Relaxed structures: WPt5

Hydrostatic pressure was applied to WPt5. The atoms and the lattice relaxed at each pressure.

WPt5 (P-62m), relaxed in LDA (GPAW):
{"group": "P-62m", "cell": {"a": 4.756, "c": 4.506}, "sites": [["Pt", "2c", "1/3", "2/3", 0], ["Pt", "3g", 0, 0.328, 0.5], ["W", "1a", 0, 0, 0]]}

WPt5 (P-62m), relaxed in HSE12s (our DFT code):
{"group": "P-62m", "cell": {"a": 4.794, "c": 4.525}, "sites": [["Pt", "2c", "1/3", "2/3", 0], ["Pt", "3g", 0, 0.3273, 0.5], ["W", "1a", 0, 0, 0]]}

WPt5 (P-62m), relaxed in WC (SIESTA):
{"group": "P-62m", "cell": {"a": 4.8, "c": 4.54}, "sites": [["Pt", "2c", "1/3", "2/3", 0], ["Pt", "3g", 0, 0.3283, 0.5], ["W", "1a", 0, 0, 0]]}

WPt5 (P-62m), at 1.5 GPa, relaxed in r2SCAN (our DFT code):
{"group": "P-62m", "cell": {"a": 4.807, "c": 4.553}, "sites": [["Pt", "2c", "1/3", "2/3", 0], ["Pt", "3g", 0, 0.3274, 0.5], ["W", "1a", 0, 0, 0]]}

WPt5 (P-62m), at 1.5 GPa, relaxed in PBEsol (our DFT code):
{"group": "P-62m", "cell": {"a": 4.784, "c": 4.531}, "sites": [["Pt", "2c", "1/3", "2/3", 0], ["Pt", "3g", 0, 0.3281, 0.5], ["W", "1a", 0, 0, 0]]}

WPt5 (P-62m), at 1.5 GPa, relaxed in LDA (GPAW):
{"group": "P-62m", "cell": {"a": 4.748, "c": 4.499}, "sites": [["Pt", "2c", "1/3", "2/3", 0], ["Pt", "3g", 0, 0.3281, 0.5], ["W", "1a", 0, 0, 0]]}

WPt5 (P-62m), at 1.5 GPa, relaxed in OFR2 (VASP):
{"group": "P-62m", "cell": {"a": 4.791, "c": 4.54}, "sites": [["Pt", "2c", "1/3", "2/3", 0], ["Pt", "3g", 0, 0.3277, 0.5], ["W", "1a", 0, 0, 0]]}

WPt5 (P-62m), at 1.5 GPa, relaxed in r2SCAN+SOC (our DFT code):
{"group": "P-62m", "cell": {"a": 4.806, "c": 4.549}, "sites": [["Pt", "2c", "1/3", "2/3", 0], ["Pt", "3g", 0, 0.3276, 0.5], ["W", "1a", 0, 0, 0]]}

WPt5 (P-62m), at 1.5 GPa, relaxed in HSE12s (our DFT code):
{"group": "P-62m", "cell": {"a": 4.786, "c": 4.518}, "sites": [["Pt", "2c", "1/3", "2/3", 0], ["Pt", "3g", 0, 0.3275, 0.5], ["W", "1a", 0, 0, 0]]}

WPt5 (P-62m), at 1.5 GPa, relaxed in HSE06 (our DFT code):
{"group": "P-62m", "cell": {"a": 4.797, "c": 4.525}, "sites": [["Pt", "2c", "1/3", "2/3", 0], ["Pt", "3g", 0, 0.3278, 0.5], ["W", "1a", 0, 0, 0]]}

WPt5 (P-62m), at 3 GPa, relaxed in r2SCAN (our DFT code):
{"group": "P-62m", "cell": {"a": 4.799, "c": 4.546}, "sites": [["Pt", "2c", "1/3", "2/3", 0], ["Pt", "3g", 0, 0.3276, 0.5], ["W", "1a", 0, 0, 0]]}

WPt5 (P-62m), at 3 GPa, relaxed in PBEsol (our DFT code):
{"group": "P-62m", "cell": {"a": 4.776, "c": 4.524}, "sites": [["Pt", "2c", "1/3", "2/3", 0], ["Pt", "3g", 0, 0.3282, 0.5], ["W", "1a", 0, 0, 0]]}

WPt5 (P-62m), at 3 GPa, relaxed in LDA (GPAW):
{"group": "P-62m", "cell": {"a": 4.741, "c": 4.493}, "sites": [["Pt", "2c", "1/3", "2/3", 0], ["Pt", "3g", 0, 0.3282, 0.5], ["W", "1a", 0, 0, 0]]}

WPt5 (P-62m), at 3 GPa, relaxed in OFR2 (VASP):
{"group": "P-62m", "cell": {"a": 4.784, "c": 4.533}, "sites": [["Pt", "2c", "1/3", "2/3", 0], ["Pt", "3g", 0, 0.3279, 0.5], ["W", "1a", 0, 0, 0]]}

WPt5 (P-62m), at 3 GPa, relaxed in r2SCAN+SOC (our DFT code):
{"group": "P-62m", "cell": {"a": 4.798, "c": 4.542}, "sites": [["Pt", "2c", "1/3", "2/3", 0], ["Pt", "3g", 0, 0.3277, 0.5], ["W", "1a", 0, 0, 0]]}

WPt5 (P-62m), at 3 GPa, relaxed in HSE12s (our DFT code):
{"group": "P-62m", "cell": {"a": 4.778, "c": 4.511}, "sites": [["Pt", "2c", "1/3", "2/3", 0], ["Pt", "3g", 0, 0.3276, 0.5], ["W", "1a", 0, 0, 0]]}

WPt5 (P-62m), at 3 GPa, relaxed in HSE06 (our DFT code):
{"group": "P-62m", "cell": {"a": 4.789, "c": 4.518}, "sites": [["Pt", "2c", "1/3", "2/3", 0], ["Pt", "3g", 0, 0.3279, 0.5], ["W", "1a", 0, 0, 0]]}

WPt5 (P-62m), at 4.5 GPa, relaxed in r2SCAN (our DFT code):
{"group": "P-62m", "cell": {"a": 4.791, "c": 4.539}, "sites": [["Pt", "2c", "1/3", "2/3", 0], ["Pt", "3g", 0, 0.3277, 0.5], ["W", "1a", 0, 0, 0]]}

WPt5 (P-62m), at 4.5 GPa, relaxed in PBEsol (our DFT code):
{"group": "P-62m", "cell": {"a": 4.769, "c": 4.517}, "sites": [["Pt", "2c", "1/3", "2/3", 0], ["Pt", "3g", 0, 0.3283, 0.5], ["W", "1a", 0, 0, 0]]}

WPt5 (P-62m), at 4.5 GPa, relaxed in LDA (GPAW):
{"group": "P-62m", "cell": {"a": 4.734, "c": 4.486}, "sites": [["Pt", "2c", "1/3", "2/3", 0], ["Pt", "3g", 0, 0.3283, 0.5], ["W", "1a", 0, 0, 0]]}

WPt5 (P-62m), at 4.5 GPa, relaxed in OFR2 (VASP):
{"group": "P-62m", "cell": {"a": 4.776, "c": 4.526}, "sites": [["Pt", "2c", "1/3", "2/3", 0], ["Pt", "3g", 0, 0.328, 0.5], ["W", "1a", 0, 0, 0]]}

WPt5 (P-62m), at 4.5 GPa, relaxed in r2SCAN+SOC (our DFT code):
{"group": "P-62m", "cell": {"a": 4.79, "c": 4.535}, "sites": [["Pt", "2c", "1/3", "2/3", 0], ["Pt", "3g", 0, 0.3278, 0.5], ["W", "1a", 0, 0, 0]]}

WPt5 (P-62m), at 4.5 GPa, relaxed in HSE12s (our DFT code):
{"group": "P-62m", "cell": {"a": 4.771, "c": 4.505}, "sites": [["Pt", "2c", "1/3", "2/3", 0], ["Pt", "3g", 0, 0.3277, 0.5], ["W", "1a", 0, 0, 0]]}

WPt5 (P-62m), at 4.5 GPa, relaxed in HSE06 (our DFT code):
{"group": "P-62m", "cell": {"a": 4.781, "c": 4.511}, "sites": [["Pt", "2c", "1/3", "2/3", 0], ["Pt", "3g", 0, 0.328, 0.5], ["W", "1a", 0, 0, 0]]}

WPt5 (P-62m), at 6 GPa, relaxed in r2SCAN (our DFT code):
{"group": "P-62m", "cell": {"a": 4.783, "c": 4.532}, "sites": [["Pt", "2c", "1/3", "2/3", 0], ["Pt", "3g", 0, 0.3278, 0.5], ["W", "1a", 0, 0, 0]]}

WPt5 (P-62m), at 6 GPa, relaxed in PBEsol (our DFT code):
{"group": "P-62m", "cell": {"a": 4.761, "c": 4.511}, "sites": [["Pt", "2c", "1/3", "2/3", 0], ["Pt", "3g", 0, 0.3284, 0.5], ["W", "1a", 0, 0, 0]]}

WPt5 (P-62m), at 6 GPa, relaxed in LDA (GPAW):
{"group": "P-62m", "cell": {"a": 4.727, "c": 4.48}, "sites": [["Pt", "2c", "1/3", "2/3", 0], ["Pt", "3g", 0, 0.3284, 0.5], ["W", "1a", 0, 0, 0]]}

WPt5 (P-62m), at 6 GPa, relaxed in OFR2 (VASP):
{"group": "P-62m", "cell": {"a": 4.769, "c": 4.52}, "sites": [["Pt", "2c", "1/3", "2/3", 0], ["Pt", "3g", 0, 0.3281, 0.5], ["W", "1a", 0, 0, 0]]}

WPt5 (P-62m), at 6 GPa, relaxed in r2SCAN+SOC (our DFT code):
{"group": "P-62m", "cell": {"a": 4.783, "c": 4.528}, "sites": [["Pt", "2c", "1/3", "2/3", 0], ["Pt", "3g", 0, 0.328, 0.5], ["W", "1a", 0, 0, 0]]}

WPt5 (P-62m), at 6 GPa, relaxed in HSE12s (our DFT code):
{"group": "P-62m", "cell": {"a": 4.763, "c": 4.498}, "sites": [["Pt", "2c", "1/3", "2/3", 0], ["Pt", "3g", 0, 0.3278, 0.5], ["W", "1a", 0, 0, 0]]}

WPt5 (P-62m), at 6 GPa, relaxed in HSE06 (our DFT code):
{"group": "P-62m", "cell": {"a": 4.774, "c": 4.505}, "sites": [["Pt", "2c", "1/3", "2/3", 0], ["Pt", "3g", 0, 0.3281, 0.5], ["W", "1a", 0, 0, 0]]}

WPt5 (P-62m), at 6 GPa, relaxed in WC (SIESTA):
{"group": "P-62m", "cell": {"a": 4.769, "c": 4.513}, "sites": [["Pt", "2c", "1/3", "2/3", 0], ["Pt", "3g", 0, 0.3288, 0.5], ["W", "1a", 0, 0, 0]]}
